MgPb6S7 (C2/m)

The starting structure is that of PbS (Fm-3m), with 1/7 of the Pb replaced by Mg in one ordered arrangement.

Structure relaxed by HSE06 in our DFT code. Relaxed separately: r2SCAN (our DFT code) and the machine-learned potential MACE-MPA-0.

Computing times, on virtual CPUs of a shared AMD EPYC server
Method | k-points | One run
HSE06 (our DFT code) | 5×5×3 | 81 s on 6 CPUs
r2SCAN (our DFT code) | 5×5×3 | 1.8 min on 1 CPU
MS0 (VASP) | 5×5×3 | not given
LAK (VASP) | 5×5×3 | not given
HSEsol (our DFT code) | 3×3×2 | 62 s on 2 CPUs
MACE-MPA-0 | n/a | under 1 s on 1 CPU
One run is the wall time to compute the 14-atom cell from scratch, at fixed geometry with those k-points, plus any analysis of its bands, orbitals and charges, which differs between methods. Semilocal runs correct the energies, forces and stresses of HSEsol (our DFT code) for a coarse k-mesh, and a single run's time leaves them out.

Spin-orbit coupling is left out of the properties listed below, though the crystal holds Pb. The formation energy's elemental references include the S8 molecule.

The crystal is monoclinic (C2/m). Its primitive cell in POSCAR format:
MgPb6S7
1.0
6.5951 -2.9577 -0.0179
6.5951 2.9577 -0.0179
-1.3441 0 9.192
Mg S Pb
1 7 6
Direct
0 0 0
0.3628 0.3628 0.5777
0.6372 0.6372 0.4223
0.9369 0.9369 0.2549
0.1917 0.1917 0.134
0.5 0.5 0
0.8083 0.8083 0.866
0.0631 0.0631 0.7451
0.2886 0.2886 0.8596
0.568 0.568 0.7208
0.8627 0.8627 0.5864
0.1373 0.1373 0.4136
0.432 0.432 0.2792
0.7114 0.7114 0.1404

Band gap (eV): HSE06 gives 1.26, r2SCAN gives 1.05
Formation energy (eV/atom): HSE06 gives −0.687, r2SCAN gives −0.805, MACE-MPA-0 gives −0.633
Volume per atom (Å³): HSE06 gives 25.60, r2SCAN gives 25.62, MACE-MPA-0 gives 26.16
Bulk modulus (GPa): MACE-MPA-0 gives 43

In HSE06 the gap is indirect. PBEsol in our DFT code disagrees on the band gap, giving 0.57 eV. Local-orbital LDA in the program CP2K disagrees on the band gap, giving 0.63 eV.

At 0 K, PBEsol in our DFT code finds it unstable, with imaginary vibration at the zone centre (down to 98i cm⁻¹).